Relaxed structures: Nb3GeO6

Biaxial strain was applied to Nb3GeO6 in the (0001) plane. Positive strain is tensile. The atoms and the rest of the lattice relaxed, so that the only stress is the imposed one.

Nb3GeO6 (P6322), relaxed in optPBE-vdW (VASP):
{"group": "P6_322", "cell": {"a": 5.123, "c": 11.879}, "sites": [["Ge", "2c", "1/3", "2/3", 0.25], ["Nb", "2a", 0, 0, 0], ["Nb", "4f", "1/3", "2/3", 0.5076], ["O", "12i", 0.0137, 0.3427, 0.3942]]}

Nb3GeO6 (P6322), -0.8% biaxial strain in the (0001) plane, relaxed in r2SCAN (VASP):
{"group": "P6_322", "cell": {"a": 5.045, "c": 11.804}, "sites": [["Ge", "2c", "1/3", "2/3", 0.25], ["Nb", "2a", 0, 0, 0], ["Nb", "4f", "1/3", "2/3", 0.5076], ["O", "12i", 0.0146, 0.3436, 0.3937]]}

Nb3GeO6 (P6322), -0.8% biaxial strain in the (0001) plane, relaxed in PBEsol (Quantum ESPRESSO):
{"group": "P6_322", "cell": {"a": 5.02, "c": 11.741}, "sites": [["Ge", "2c", "1/3", "2/3", 0.25], ["Nb", "2a", 0, 0, 0], ["Nb", "4f", "1/3", "2/3", 0.5074], ["O", "12i", 0.0142, 0.3429, 0.3934]]}

Nb3GeO6 (P6322), -0.8% biaxial strain in the (0001) plane, relaxed in optPBE-vdW (VASP):
{"group": "P6_322", "cell": {"a": 5.082, "c": 11.915}, "sites": [["Ge", "2c", "1/3", "2/3", 0.25], ["Nb", "2a", 0, 0, 0], ["Nb", "4f", "1/3", "2/3", 0.5075], ["O", "12i", 0.0134, 0.3424, 0.3939]]}

Nb3GeO6 (P6322), +0.8% biaxial strain in the (0001) plane, relaxed in r2SCAN (VASP):
{"group": "P6_322", "cell": {"a": 5.126, "c": 11.739}, "sites": [["Ge", "2c", "1/3", "2/3", 0.25], ["Nb", "2a", 0, 0, 0], ["Nb", "4f", "1/3", "2/3", 0.508], ["O", "12i", 0.0151, 0.3442, 0.3945]]}

Nb3GeO6 (P6322), +0.8% biaxial strain in the (0001) plane, relaxed in PBEsol (Quantum ESPRESSO):
{"group": "P6_322", "cell": {"a": 5.101, "c": 11.673}, "sites": [["Ge", "2c", "1/3", "2/3", 0.25], ["Nb", "2a", 0, 0, 0], ["Nb", "4f", "1/3", "2/3", 0.5077], ["O", "12i", 0.0147, 0.3435, 0.3942]]}

Nb3GeO6 (P6322), +0.8% biaxial strain in the (0001) plane, relaxed in optPBE-vdW (VASP):
{"group": "P6_322", "cell": {"a": 5.164, "c": 11.842}, "sites": [["Ge", "2c", "1/3", "2/3", 0.25], ["Nb", "2a", 0, 0, 0], ["Nb", "4f", "1/3", "2/3", 0.5078], ["O", "12i", 0.0139, 0.343, 0.3945]]}

Nb3GeO6 (P6322), +1.6% biaxial strain in the (0001) plane, relaxed in r2SCAN (VASP):
{"group": "P6_322", "cell": {"a": 5.167, "c": 11.705}, "sites": [["Ge", "2c", "1/3", "2/3", 0.25], ["Nb", "2a", 0, 0, 0], ["Nb", "4f", "1/3", "2/3", 0.5081], ["O", "12i", 0.0153, 0.3446, 0.3948]]}

Nb3GeO6 (P6322), +1.6% biaxial strain in the (0001) plane, relaxed in PBEsol (Quantum ESPRESSO):
{"group": "P6_322", "cell": {"a": 5.142, "c": 11.638}, "sites": [["Ge", "2c", "1/3", "2/3", 0.25], ["Nb", "2a", 0, 0, 0], ["Nb", "4f", "1/3", "2/3", 0.5078], ["O", "12i", 0.0149, 0.3438, 0.3945]]}

Nb3GeO6 (P6322), +1.6% biaxial strain in the (0001) plane, relaxed in optPBE-vdW (VASP):
{"group": "P6_322", "cell": {"a": 5.205, "c": 11.806}, "sites": [["Ge", "2c", "1/3", "2/3", 0.25], ["Nb", "2a", 0, 0, 0], ["Nb", "4f", "1/3", "2/3", 0.508], ["O", "12i", 0.0142, 0.3433, 0.3948]]}

Nb3GeO6 (P6322), +1.6% biaxial strain in the (0001) plane, other dimensions held, relaxed in r2SCAN (VASP):
{"group": "P6_322", "cell": {"a": 5.167, "c": 11.771}, "sites": [["Ge", "2c", "1/3", "2/3", 0.25], ["Nb", "2a", 0, 0, 0], ["Nb", "4f", "1/3", "2/3", 0.508], ["O", "12i", 0.0154, 0.3447, 0.3953]]}

Nb3GeO6 (P6322), +1.6% biaxial strain in the (0001) plane, other dimensions held, relaxed in PBEsol (Quantum ESPRESSO):
{"group": "P6_322", "cell": {"a": 5.142, "c": 11.707}, "sites": [["Ge", "2c", "1/3", "2/3", 0.25], ["Nb", "2a", 0, 0, 0], ["Nb", "4f", "1/3", "2/3", 0.5077], ["O", "12i", 0.015, 0.344, 0.3951]]}

Nb3GeO6 (P6322), +1.6% biaxial strain in the (0001) plane, other dimensions held, relaxed in optPBE-vdW (VASP):
{"group": "P6_322", "cell": {"a": 5.205, "c": 11.879}, "sites": [["Ge", "2c", "1/3", "2/3", 0.25], ["Nb", "2a", 0, 0, 0], ["Nb", "4f", "1/3", "2/3", 0.5079], ["O", "12i", 0.0143, 0.3436, 0.3953]]}
